Cu4In2SnBi (Pmm2)

This crystal was modelled from Cu4Sn3Bi (Pmm2; itself made from SnCu by substitution) by replacing 66.7% of the Sn by In in an ordered pattern.

Method
The geometry is from r2SCAN (500 eV cutoff) under symmetry constraints. Values from the machine-learned potential MACE-MPA-0 follow a separate relaxation.

Computing times, on virtual CPUs of a shared AMD EPYC server
Method | k-points | One run
r2SCAN | 10×8×6 | 3.7 min on 1 CPU
MACE-MPA-0 | n/a | under 1 s on 1 CPU
One run is the wall time to compute the 8-atom cell from scratch, at fixed geometry with those k-points, plus any analysis of its bands, orbitals and charges, which differs between methods.

The density of states is a broadened average over interpolated bands, and can be 20% or more from the value at the Fermi level itself.

Properties
Property | r2SCAN | MACE-MPA-0
Formation energy (eV/atom) | 0.023 | 0.039
Volume per atom (Å³) | 19.10 | 19.86
Bulk modulus (GPa) | 85 | 65
Density of states within 0.4 eV of E_F (states/eV per atom) | 0.30 | n/a
Shear modulus (GPa) | 35 | 19
Debye temperature from elasticity (K) | 250 | 187

It has no band gap in r2SCAN.

Stability
At 0 K, PBEsol in a DFT program finds no imaginary vibration at the zone centre. In r2SCAN it is unstable against its elements.

Structure
The crystal is orthorhombic, Pmm2 (No. 25), with a = 4.163 Å, b = 5.057 Å, c = 7.258 Å. Its sites are Cu 2g (0, 0.250, 0.005), 2h (1/2, 0.246, 0.494); In 1c (1/2, 0, 0.837), 1a (0, 0, 0.329); Sn 1d (1/2, 1/2, 0.167); Bi 1b (0, 1/2, 0.668).